Monoclinic Ag4PdCoSn2 from first principles

This crystal was built from Ag4PdNiSn2 (Pm; itself made from Ag3Sn by substitution) by replacing Ni by Co.

Method
The geometry is from PBEsol (VASP, 450 eV cutoff) under symmetry constraints. Values from the machine-learned potential SevenNet-l3i5 follow a separate relaxation.

Computing times, on virtual CPUs of a shared server
Method | k-points | One run
PBEsol (VASP) | 8×9×7 | 4.7 min on 8 CPUs
SevenNet-l3i5 | n/a | under 1 s on 1 CPU
One run is the wall time to compute the 8-atom cell from scratch, at fixed geometry with those k-points, plus any analysis of its bands, orbitals and charges, which differs between methods.

The density of states is a broadened average over interpolated bands, and can be 20% or more from the value at the Fermi level itself. The spins were started parallel, and another order may lie lower.

Structure
Monoclinic, Pm (No. 6), with a = 4.809 Å, b = 4.608 Å, c = 6.005 Å, β = 90.3°
Co 1b (0.809, 1/2, 0.751)
Pd 1b (0.814, 1/2, 0.249)
Ag 1b (0.310, 1/2, 0.996), 1a (0.690, 0, 0.504), 1a (0.177, 0, 0.748), 1a (0.187, 0, 0.251)
Sn 1a (0.700, 0, 0.992), 1b (0.311, 1/2, 0.509)

Properties
Property | PBEsol | SevenNet-l3i5
Formation energy (eV/atom) | −0.017 | −0.024
Spin moment per atom (μB) | 0.14 | n/a
Volume per atom (Å³) | 16.63 | 17.68
Bulk modulus (GPa) | n/a | 105
Density of states at E_F (states/eV per atom) | 0.58 | n/a

It has no band gap in PBEsol.

Stability
At 0 K, SevenNet-l3i5 finds no imaginary vibration in a supercell of 64 atoms.